Crystal record: Na2CdGeO4 (Pmm2)

The starting structure is that of LiMnO2 (Pmmn), with Mn replaced by equal parts of Cd and Ge and Li replaced by Na in one ordered arrangement.

How was it computed?
PBEsol: plane-wave DFT (VASP), gave the structure
MACE-MPA-0: machine-learned potential, relaxed for itself
revPBE: plane-wave DFT (GPAW), relaxed for itself

Computing times, on virtual CPUs of a shared server
Method | k-points | One run
PBEsol (VASP) | 8×6×4 | not given
revPBE (GPAW) | 8×6×4 | 3 min on 2 CPUs
SCAN (VASP) | 8×6×4 | not given
MACE-MPA-0 | n/a | under 1 s on 1 CPU
One run is the wall time to compute the 8-atom cell from scratch, at fixed geometry with those k-points, plus any analysis of its bands, orbitals and charges, which differs between methods.

A machine-learned potential finds that this structure, once disturbed, distorts and gains at least 77 meV per atom.

Where are the atoms?
The crystal is orthorhombic (Pmm2). Its primitive cell in JSON:
{"lattice_angstrom": [[2.9765, 0.0, 0.0], [0.0, 4.3, 0.0], [0.0, 0.0, 7.2399]], "species": ["O", "O", "O", "O", "Na", "Na", "Ge", "Cd"], "fractional": [[0.5, 0.0, 0.3675], [0.0, 0.5, 0.0344], [0.5, 0.0, 0.879], [0.0, 0.5, 0.6906], [0.5, 0.5, 0.4088], [0.0, 0.0, 0.614], [0.5, 0.5, 0.8624], [0.0, 0.0, 0.1432]]}

Cd has 6 O at 2.20 to 2.42 Å; Ge has 6 O at 1.94 to 2.15 Å.

What does the calculation predict?
Property | PBEsol | MACE-MPA-0 | revPBE
Formation energy (eV/atom) | −1.422 | −1.477 | −1.189
Volume per atom (Å³) | 11.58 | 12.03 | 12.36
Highest TO phonon at Γ (cm⁻¹) | 596 | 551 | n/a

It has no band gap in PBEsol.

What is known of its stability?
At 0 K, PBEsol finds it unstable, with imaginary vibration at the zone centre (down to 293i cm⁻¹).